Relaxed structures: HfRuCuSi2

Biaxial strain was applied to HfRuCuSi2 in the (001) plane. Positive strain is tensile. The atoms and the rest of the lattice relaxed, so that the only stress is the imposed one.

HfRuCuSi2 (I-4m2), relaxed in HISS (our DFT code):
{"group": "I-4m2", "cell": {"a": 3.731, "c": 10.3}, "sites": [["Cu", "2d", 0, 0.5, 0.75], ["Hf", "2a", 0, 0, 0], ["Ru", "2c", 0, 0.5, 0.25], ["Si", "4e", 0, 0, 0.3888]]}

HfRuCuSi2 (I-4m2), +0.75% biaxial strain in the (001) plane, relaxed in r2SCAN (our DFT code):
{"group": "I-4m2", "cell": {"a": 3.773, "c": 10.265}, "sites": [["Cu", "2d", 0, 0.5, 0.75], ["Hf", "2a", 0, 0, 0], ["Ru", "2c", 0, 0.5, 0.25], ["Si", "4e", 0, 0, 0.3883]]}

HfRuCuSi2 (I-4m2), +0.75% biaxial strain in the (001) plane, relaxed in PBEsol (our DFT code):
{"group": "I-4m2", "cell": {"a": 3.753, "c": 10.261}, "sites": [["Cu", "2d", 0, 0.5, 0.75], ["Hf", "2a", 0, 0, 0], ["Ru", "2c", 0, 0.5, 0.25], ["Si", "4e", 0, 0, 0.3885]]}

HfRuCuSi2 (I-4m2), +0.75% biaxial strain in the (001) plane, relaxed in TM (VASP):
{"group": "I-4m2", "cell": {"a": 3.743, "c": 10.304}, "sites": [["Cu", "2d", 0, 0.5, 0.75], ["Hf", "2a", 0, 0, 0], ["Ru", "2c", 0, 0.5, 0.25], ["Si", "4e", 0, 0, 0.3896]]}

HfRuCuSi2 (I-4m2), +1.5% biaxial strain in the (001) plane, relaxed in r2SCAN (our DFT code):
{"group": "I-4m2", "cell": {"a": 3.801, "c": 10.191}, "sites": [["Cu", "2d", 0, 0.5, 0.75], ["Hf", "2a", 0, 0, 0], ["Ru", "2c", 0, 0.5, 0.25], ["Si", "4e", 0, 0, 0.3877]]}

HfRuCuSi2 (I-4m2), +1.5% biaxial strain in the (001) plane, relaxed in PBEsol (our DFT code):
{"group": "I-4m2", "cell": {"a": 3.781, "c": 10.185}, "sites": [["Cu", "2d", 0, 0.5, 0.75], ["Hf", "2a", 0, 0, 0], ["Ru", "2c", 0, 0.5, 0.25], ["Si", "4e", 0, 0, 0.3879]]}

HfRuCuSi2 (I-4m2), +1.5% biaxial strain in the (001) plane, relaxed in TM (VASP):
{"group": "I-4m2", "cell": {"a": 3.771, "c": 10.225}, "sites": [["Cu", "2d", 0, 0.5, 0.75], ["Hf", "2a", 0, 0, 0], ["Ru", "2c", 0, 0.5, 0.25], ["Si", "4e", 0, 0, 0.3889]]}

HfRuCuSi2 (I-4m2), +2.25% biaxial strain in the (001) plane, relaxed in r2SCAN (our DFT code):
{"group": "I-4m2", "cell": {"a": 3.829, "c": 10.122}, "sites": [["Cu", "2d", 0, 0.5, 0.75], ["Hf", "2a", 0, 0, 0], ["Ru", "2c", 0, 0.5, 0.25], ["Si", "4e", 0, 0, 0.3871]]}

HfRuCuSi2 (I-4m2), +2.25% biaxial strain in the (001) plane, relaxed in PBEsol (our DFT code):
{"group": "I-4m2", "cell": {"a": 3.809, "c": 10.113}, "sites": [["Cu", "2d", 0, 0.5, 0.75], ["Hf", "2a", 0, 0, 0], ["Ru", "2c", 0, 0.5, 0.25], ["Si", "4e", 0, 0, 0.3872]]}

HfRuCuSi2 (I-4m2), +2.25% biaxial strain in the (001) plane, relaxed in TM (VASP):
{"group": "I-4m2", "cell": {"a": 3.799, "c": 10.146}, "sites": [["Cu", "2d", 0, 0.5, 0.75], ["Hf", "2a", 0, 0, 0], ["Ru", "2c", 0, 0.5, 0.25], ["Si", "4e", 0, 0, 0.3882]]}

HfRuCuSi2 (I-4m2), +2.25% biaxial strain in the (001) plane, relaxed in HISS (our DFT code):
{"group": "I-4m2", "cell": {"a": 3.815, "c": 10.085}, "sites": [["Cu", "2d", 0, 0.5, 0.75], ["Hf", "2a", 0, 0, 0], ["Ru", "2c", 0, 0.5, 0.25], ["Si", "4e", 0, 0, 0.387]]}

HfRuCuSi2 (I-4m2), +2.25% biaxial strain in the (001) plane, relaxed in HSE06 (our DFT code):
{"group": "I-4m2", "cell": {"a": 3.828, "c": 10.132}, "sites": [["Cu", "2d", 0, 0.5, 0.75], ["Hf", "2a", 0, 0, 0], ["Ru", "2c", 0, 0.5, 0.25], ["Si", "4e", 0, 0, 0.387]]}

HfRuCuSi2 (I-4m2), +2.25% biaxial strain in the (001) plane, other dimensions held, relaxed in r2SCAN (our DFT code):
{"group": "I-4m2", "cell": {"a": 3.829, "c": 10.345}, "sites": [["Cu", "2d", 0, 0.5, 0.75], ["Hf", "2a", 0, 0, 0], ["Ru", "2c", 0, 0.5, 0.25], ["Si", "4e", 0, 0, 0.3876]]}

HfRuCuSi2 (I-4m2), +2.25% biaxial strain in the (001) plane, other dimensions held, relaxed in PBEsol (our DFT code):
{"group": "I-4m2", "cell": {"a": 3.809, "c": 10.342}, "sites": [["Cu", "2d", 0, 0.5, 0.75], ["Hf", "2a", 0, 0, 0], ["Ru", "2c", 0, 0.5, 0.25], ["Si", "4e", 0, 0, 0.3878]]}

HfRuCuSi2 (I-4m2), +2.25% biaxial strain in the (001) plane, other dimensions held, relaxed in TM (VASP):
{"group": "I-4m2", "cell": {"a": 3.799, "c": 10.386}, "sites": [["Cu", "2d", 0, 0.5, 0.75], ["Hf", "2a", 0, 0, 0], ["Ru", "2c", 0, 0.5, 0.25], ["Si", "4e", 0, 0, 0.3889]]}
